Relaxed structures: GaN

The crystal structure of GaN was changed from wurtzite to P42/mnm, rocksalt, zinc blende or NiAs type. The composition was held, and the atoms and the lattice relaxed within each structure's symmetry.

GaN (Fm-3m), relaxed in LDA (GPAW):
{"group": "Fm-3m", "cell": {"a": 4.209}, "sites": [["Ga", "4a", 0, 0, 0], ["N", "4b", 0, 0, 0.5]]}

GaN (P63/mmc), unstable to distortion according to a learned potential, relaxed in r2SCAN (VASP):
{"group": "P6_3/mmc", "cell": {"a": 2.972, "c": 5.04}, "sites": [["Ga", "2a", 0, 0, 0], ["N", "2c", "1/3", "2/3", 0.25]]}

GaN (P63/mmc), unstable to distortion according to a learned potential, relaxed in LDA (GPAW):
{"group": "P6_3/mmc", "cell": {"a": 2.96, "c": 5.034}, "sites": [["Ga", "2a", 0, 0, 0], ["N", "2c", "1/3", "2/3", 0.25]]}
